Relaxed structures: Cs2NbClI5

One point defect at a time was put into Cs2NbClI5: Cl vacancy; I vacancy (site 1 of 2); I vacancy (site 2 of 2). The perfect cell has 36 atoms. Its lattice was held, and the atoms relaxed.

A neutral Cl vacancy in Cs2NbClI5 (I4mm), 36-atom cell, relaxed in r2SCAN:
{"group": "I4mm", "cell": {"a": 11.697, "c": 22.515}, "sites": [["Cl", "2a", 0, 0, 0.0171], ["Cl", "4b", 0, 0.5, 0.2659], ["Cs", "8c", 0.237, 0.237, 0.9978], ["Cs", "8c", 0.2444, 0.2444, 0.2502], ["I", "2a", 0, 0, 0.2488], ["I", "2a", 0, 0, 0.7606], ["I", "4b", 0, 0.5, 0.4973], ["I", "8d", 0, 0.2316, 0.6183], ["I", "8d", 0, 0.2423, 0.1257], ["I", "8d", 0, 0.2581, 0.8725], ["I", "8d", 0, 0.2584, 0.3764], ["Nb", "2a", 0, 0, 0.124], ["Nb", "2a", 0, 0, 0.6447], ["Nb", "4b", 0, 0.5, 0.3719]]}

A neutral Cl vacancy in Cs2NbClI5 (I4mm), 36-atom cell, relaxed in PBEsol:
{"group": "I4mm", "cell": {"a": 11.335, "c": 22.155}, "sites": [["Cl", "2a", 0, 0, 0.016], ["Cl", "4b", 0, 0.5, 0.2639], ["Cs", "8c", 0.2365, 0.2365, 0.998], ["Cs", "8c", 0.2448, 0.2448, 0.2499], ["I", "2a", 0, 0, 0.2502], ["I", "2a", 0, 0, 0.7612], ["I", "4b", 0, 0.5, 0.498], ["I", "8d", 0, 0.2368, 0.6188], ["I", "8d", 0, 0.2466, 0.126], ["I", "8d", 0, 0.2539, 0.8723], ["I", "8d", 0, 0.2541, 0.3766], ["Nb", "2a", 0, 0, 0.1245], ["Nb", "2a", 0, 0, 0.6442], ["Nb", "4b", 0, 0.5, 0.3713]]}

A neutral I vacancy (site 1 of 2) in Cs2NbClI5 (I4mm), 36-atom cell, relaxed in r2SCAN:
{"group": "I4mm", "cell": {"a": 11.697, "c": 22.515}, "sites": [["Cl", "2a", 0, 0, 0.0176], ["Cl", "2a", 0, 0, 0.4996], ["Cl", "4b", 0, 0.5, 0.2665], ["Cs", "8c", 0.2404, 0.2404, 0.9994], ["Cs", "8c", 0.2414, 0.2414, 0.2528], ["I", "2a", 0, 0, 0.2493], ["I", "4b", 0, 0.5, 0.4978], ["I", "8d", 0, 0.2295, 0.6313], ["I", "8d", 0, 0.2422, 0.126], ["I", "8d", 0, 0.2568, 0.871], ["I", "8d", 0, 0.2587, 0.3776], ["Nb", "2a", 0, 0, 0.1242], ["Nb", "2a", 0, 0, 0.6002], ["Nb", "4b", 0, 0.5, 0.3722]]}

A neutral I vacancy (site 1 of 2) in Cs2NbClI5 (I4mm), 36-atom cell, relaxed in PBEsol:
{"group": "I4mm", "cell": {"a": 11.335, "c": 22.155}, "sites": [["Cl", "2a", 0, 0, 0.0165], ["Cl", "2a", 0, 0, 0.4977], ["Cl", "4b", 0, 0.5, 0.2656], ["Cs", "8c", 0.2391, 0.2391, 0.9994], ["Cs", "8c", 0.2413, 0.2413, 0.2528], ["I", "2a", 0, 0, 0.2508], ["I", "4b", 0, 0.5, 0.4995], ["I", "8d", 0, 0.2343, 0.6296], ["I", "8d", 0, 0.2467, 0.1263], ["I", "8d", 0, 0.2525, 0.8711], ["I", "8d", 0, 0.2543, 0.3782], ["Nb", "2a", 0, 0, 0.1249], ["Nb", "2a", 0, 0, 0.5994], ["Nb", "4b", 0, 0.5, 0.3732]]}

A neutral I vacancy (site 2 of 2) in Cs2NbClI5 (I4mm), 36-atom cell, relaxed in r2SCAN:
35
Lattice="8.271 -8.271 0 -8.271 -8.271 0 0 8.271 -11.2576" pbc="T T T"
Cs -0.023 -4.422 -11.211
I -4.132 -4.139 -11.154
Cs -4.269 -0.084 -11.176
Cs 4.422 0.023 -11.211
I -3.984 3.984 -11.236
Cs 0.084 4.269 -11.176
I 2.166 -2.166 -8.688
I 2.163 -6.173 -8.402
Nb 4.169 -4.169 -8.418
I 6.173 -2.163 -8.402
I -2.125 -2.149 -8.443
I -2.117 2.117 -8.351
I 2.149 2.125 -8.443
I -2.135 -6.136 -8.34
Nb -4.138 -4.133 -8.342
I -6.148 -2.123 -8.325
Cl -4.149 -4.122 -5.959
Cl 4.046 -4.046 -6.036
Cs 0.193 -4.003 -5.731
Cs 4.003 -0.193 -5.731
Cs -4.063 -0.037 -5.624
I 0.038 -0.038 -5.608
Cs 0.037 4.063 -5.624
I -0.262 -8.009 -5.407
I 6.304 -6.304 -2.863
I -1.92 -10.317 -2.768
Nb 0.139 -8.41 -2.768
I 2.046 -6.351 -2.768
I -6.194 -6.33 -2.842
I -1.941 -2.077 -2.842
I 2.036 -2.036 -2.797
Nb 0.03 -0.03 -2.8
I 2.038 -10.309 -2.54
Cl -0.878 -7.393 -0.915
Cl 0.003 -0.003 -0.397

A neutral I vacancy (site 2 of 2) in Cs2NbClI5 (I4mm), 36-atom cell, relaxed in PBEsol:
35
Lattice="8.0148 -8.0148 0 -8.0148 -8.0148 0 0 8.0148 -11.0773" pbc="T T T"
I -3.879 3.879 -11.058
Cs -0.019 -4.298 -11.018
I -3.999 -4.016 -11.007
Cs -4.149 -0.069 -11.008
Cs 4.298 0.019 -11.018
Cs 0.069 4.149 -11.008
I 2.063 -2.063 -8.518
Nb 4.038 -4.038 -8.255
I -2.027 -2.045 -8.323
I 2.045 2.027 -8.323
I -2.04 -5.974 -8.182
I 2.058 -6.013 -8.246
Nb -4.02 -3.995 -8.222
I 6.013 -2.058 -8.246
I -6 -2.015 -8.211
I -2.018 2.018 -8.24
Cl 3.936 -3.936 -5.88
Cl -4.041 -3.974 -5.838
Cs 0.174 -3.874 -5.626
Cs 3.874 -0.174 -5.626
Cs -3.939 -0.048 -5.541
I 0.016 -0.016 -5.544
Cs 0.048 3.939 -5.541
I -0.2 -7.815 -5.376
Nb 0.173 -8.188 -2.752
I -5.974 -6.093 -2.796
I 6.056 -6.056 -2.819
I -1.922 -2.04 -2.796
I 1.991 -1.991 -2.753
Nb 0.005 -0.005 -2.762
I -1.888 -10.031 -2.75
I 2.016 -6.126 -2.75
I 2.043 -10.057 -2.487
Cl -0.826 -7.189 -0.885
Cl -0.017 0.017 -0.358
